Relaxed structures: Ag3Sb

Films of Ag3Sb with (100) faces were cut to different thicknesses. Each has the bulk's composition, and bare surfaces. The in-plane lattice was held at the bulk's, and all atoms relaxed.

Ag3Sb (Pmmn), relaxed in PBE:
{"group": "Pmmn", "origin": 2, "cell": {"a": 4.901, "b": 6.033, "c": 5.386}, "sites": [["Ag", "2b", 0.25, 0.75, 0.3242], ["Ag", "4e", 0.25, 0.5015, 0.8455], ["Sb", "2a", 0.25, 0.25, 0.3346]]}

The (100) surface of Ag3Sb (Pmmn), 4.9 Å film, relaxed in PBE:
8
Lattice="6.0327 0 0 0 5.3865 0 0 0 15.4504" pbc="T T F"
Sb 3.016 1.699 6.48
Ag 0 1.867 6.544
Ag 1.492 4.532 6.532
Ag 4.541 4.532 6.532
Ag 1.525 0.854 8.919
Ag 4.508 0.854 8.919
Ag 3.016 3.519 8.906
Sb 0 3.687 8.97

The (100) surface of Ag3Sb (Pmmn), 7.4 Å film, relaxed in PBE:
12
Lattice="6.0327 0 0 0 5.3865 0 0 0 17.9007" pbc="T T F"
Sb 3.016 1.806 6.305
Ag 0 1.744 6.572
Ag 1.547 4.557 6.614
Ag 4.485 4.557 6.614
Ag 1.588 0.908 8.95
Ag 4.445 0.908 8.95
Ag 3.016 3.422 8.95
Sb 0 3.636 8.95
Ag 0 1.744 11.329
Ag 1.547 4.557 11.287
Ag 4.485 4.557 11.287
Sb 3.016 1.806 11.596

The (100) surface of Ag3Sb (Pmmn), 9.8 Å film, relaxed in PBE:
16
Lattice="6.0327 0 0 0 5.3865 0 0 0 20.3511" pbc="T T F"
Ag 0 1.723 6.53
Sb 3.016 1.756 6.477
Ag 1.54 4.553 6.554
Ag 4.492 4.553 6.554
Sb 0 3.597 8.841
Ag 1.551 0.86 8.998
Ag 4.482 0.86 8.998
Ag 3.016 3.545 8.982
Ag 0 1.841 11.369
Ag 1.465 4.527 11.353
Ag 4.567 4.527 11.353
Sb 3.016 1.789 11.51
Ag 1.476 0.833 13.798
Ag 4.557 0.833 13.798
Ag 3.016 3.664 13.821
Sb 0 3.631 13.874
